Crystal record: Ta2PtZnSi4 (P-4m2)

Ta2PtZnSi4 was derived from Hf2PtZnSi4 (P-4m2; itself made from ZrCuSi2 by substitution) by replacing Hf by Ta.

Method
PBEsol: plane-wave DFT (VASP), gave the structure
PET-MAD-S 1.6: machine-learned potential, relaxed for itself

Computing times, on virtual CPUs of a shared server
Method | k-points | One run
PBEsol (VASP) | 11×11×5 | not given
MS2 (GPAW) | 11×11×5 | 2.7 min on 4 CPUs
PET-MAD-S 1.6 | n/a | under 1 s on 1 CPU
One run is the wall time to compute the 8-atom cell from scratch, at fixed geometry with those k-points, plus any analysis of its bands, orbitals and charges, which differs between methods.

The density of states is a broadened average over interpolated bands, and can be 20% or more from the value at the Fermi level itself.

Structure
data_Ta2PtZnSi4
_symmetry_space_group_name_H-M 'P-4m2'
_symmetry_Int_Tables_number 115
_cell_length_a 3.606
_cell_length_b 3.606
_cell_length_c 8.958
_cell_angle_alpha 90
_cell_angle_beta 90
_cell_angle_gamma 90
loop_
_atom_site_label
_atom_site_fract_x
_atom_site_fract_y
_atom_site_fract_z
Si1 0 0.5 0.2004
Si2 0.5 0.5 0.5
Si3 0 0 0.5
Zn1 0 0 0
Ta1 0.5 0 0.2826
Pt1 0.5 0.5 0

Properties
Property | Method and value
Formation energy (eV/atom) | PBEsol gives −0.494, PET-MAD-S 1.6 gives −0.414
Volume per atom (Å³) | PBEsol gives 14.56, PET-MAD-S 1.6 gives 14.72
Bulk modulus (GPa) | PET-MAD-S 1.6 gives 154
Density of states at E_F (states/eV per atom) | PBEsol gives 0.23

It has no band gap in PBEsol, and the states at the Fermi level are mainly Ta d.

Stability
At 0 K, PET-MAD-S 1.6 finds no imaginary vibration in a supercell of 32 atoms.